Relaxed structures: WTe2

In WTe2, one W atom in 8 was replaced by Ce or Er. All runs used one cell of 24 atoms, in which the atoms and the lattice relaxed.

WTe2 (P63/mmc), relaxed in rev-vdW-DF2 (CP2K):
{"group": "P6_3/mmc", "cell": {"a": 3.584, "c": 14.319}, "sites": [["Te", "4f", "1/3", "2/3", 0.6226], ["W", "2c", "1/3", "2/3", 0.25]]}

Ce substituting for W in WTe2 (P63/mmc), 1 in 8, relaxed in r2SCAN+rVV10 (our DFT code):
{"group": "P-6m2", "cell": {"a": 7.208, "c": 14.197}, "sites": [["Ce", "1a", 0, 0, 0], ["Te", "2g", 0, 0, 0.3754], ["Te", "2i", "2/3", "1/3", 0.1128], ["Te", "6n", 0.1755, 0.3509, 0.1387], ["Te", "6n", 0.5002, 0.0004, 0.3749], ["W", "1f", "2/3", "1/3", 0.5], ["W", "3j", 0.0377, 0.5188, 0], ["W", "3k", 0.1671, 0.3341, 0.5]]}

Ce substituting for W in WTe2 (P63/mmc), 1 in 8, relaxed in rVV10 (our DFT code):
{"group": "P-6m2", "cell": {"a": 7.316, "c": 14.302}, "sites": [["Ce", "1a", 0, 0, 0], ["Te", "2g", 0, 0, 0.3742], ["Te", "2i", "2/3", "1/3", 0.1129], ["Te", "6n", 0.1749, 0.3497, 0.1409], ["Te", "6n", 0.5003, 0.0005, 0.3735], ["W", "1f", "2/3", "1/3", 0.5], ["W", "3j", 0.0435, 0.5217, 0], ["W", "3k", 0.1672, 0.3344, 0.5]]}
